Relaxed structures: BaZrO3

In BaZrO3, one Zr atom in 7 was replaced by Ni, Hf or Ta. All runs used one cell of 35 atoms, in which the atoms and the lattice relaxed.

Ni substituting for Zr in BaZrO3 (Pm-3m), 1 in 7, relaxed in LDA (VASP):
{"group": "R-3", "cell": {"a": 15.357, "c": 7.115}, "sites": [["Ba", "3a", 0, 0, 0], ["Ba", "18f", 0.0465, 0.2347, 0.6656], ["Ni", "3b", 0, 0, 0.5], ["O", "9e", 0, 0.5, 0], ["O", "18f", 0.0219, 0.1117, 0.3446], ["O", "18f", 0.0225, 0.6171, 0.3263], ["O", "18f", 0.0715, 0.859, 0.0008], ["Zr", "18f", 0.0454, 0.2342, 0.1736]]}

Hf substituting for Zr in BaZrO3 (Pm-3m), 1 in 7, relaxed in LDA (VASP):
{"group": "R-3", "cell": {"a": 15.55, "c": 7.199}, "sites": [["Ba", "3a", 0, 0, 0], ["Ba", "18f", 0.0476, 0.2381, 0.6667], ["Hf", "3b", 0, 0, 0.5], ["O", "9e", 0, 0.5, 0], ["O", "18f", 0.0237, 0.1182, 0.3347], ["O", "18f", 0.0237, 0.6188, 0.3327], ["O", "18f", 0.0714, 0.8573, 0.0001], ["Zr", "18f", 0.0474, 0.2376, 0.1676]]}

Ta substituting for Zr in BaZrO3 (Pm-3m), 1 in 7, relaxed in LDA (VASP):
{"group": "R-3", "cell": {"a": 15.513, "c": 7.181}, "sites": [["Ba", "3b", 0, 0, 0.5], ["Ba", "18f", 0.0478, 0.8088, 0.1674], ["O", "9d", 0, 0.5, 0.5], ["O", "18f", 0.023, 0.908, 0.8392], ["O", "18f", 0.0238, 0.4056, 0.8312], ["O", "18f", 0.0709, 0.2129, 0.5006], ["Ta", "3a", 0, 0, 0], ["Zr", "18f", 0.0475, 0.8099, 0.6676]]}
